Orthorhombic Ca4AgAuN2 from first principles

Ca4AgAuN2 was built from Ca2AgN (Cmcm) by making a 1 + 1 superlattice of Ag and Au (001) planes (on the ordered crystal's own axes).

VASP relaxed the cell in r2SCAN, with PBE PAW potentials (N, Ca_sv, Ag, Au), a 520 eV cutoff, Gaussian smearing of 0.02 eV. That geometry also served for the hybrid HSE03 (VASP). A copy was also relaxed with PBEsol (VASP) and the machine-learned potential PET-OMAD-S.

Computing times, on virtual CPUs of a shared Intel Xeon server
Method | k-points | One run
r2SCAN (VASP) | 7×5×7 | not given
r2SCAN (GPAW) | 7×5×7 | 18 min on 8 CPUs
PBEsol (VASP) | 7×5×7 | not given
r2SCAN+rVV10 (VASP) | 7×5×7 | not given
HSE03 (VASP) | 4×3×4 | not given
HSE06 (VASP) | 4×3×4 | not given
PET-OMAD-S | n/a | under 1 s on 1 CPU
One run is the wall time to compute the 8-atom cell from scratch, at fixed geometry with those k-points, plus any analysis of its bands, orbitals and charges, which differs between methods.

HSE03 is the screened hybrid HSE with about the range that was first printed for it, which is shorter than HSE06's. A review of the runs doubts the band gap from r2SCAN (VASP), r2SCAN+rVV10 (VASP) and HSE06 (VASP), as the k-points may have missed a band edge, or a crossing of bands.

The crystal is orthorhombic (Amm2). Its primitive cell in JSON:
{"lattice_angstrom": [[-0.6739, 3.5054, 0.0], [0.0, 0.0, 4.9124], [9.2922, -0.0311, 0.0]], "species": ["N", "N", "Ca", "Ca", "Ca", "Ca", "Au", "Ag"], "fractional": [[0.6927, 0.75, 0.3854], [0.3067, 0.25, 0.6133], [0.1051, 0.75, 0.2102], [0.8948, 0.25, 0.7895], [0.2837, 0.75, 0.5673], [0.7165, 0.25, 0.4331], [0.4618, 0.75, 0.9236], [0.5388, 0.25, 0.0775]]}

Method | Band gap (eV) | Formation energy (eV/atom) | Volume per atom (Å³) | Bulk modulus (GPa)
r2SCAN | 0.12 | −0.833 | 19.99 | n/a
PBEsol | 0.00 | −0.763 | 19.40 | n/a
PET-OMAD-S | n/a | −0.760 | 19.32 | 56
HSE03 | 0.00 | n/a | n/a | n/a

At 0 K, PET-OMAD-S finds it unstable, with imaginary vibration in a supercell of 64 atoms (down to 31i cm⁻¹).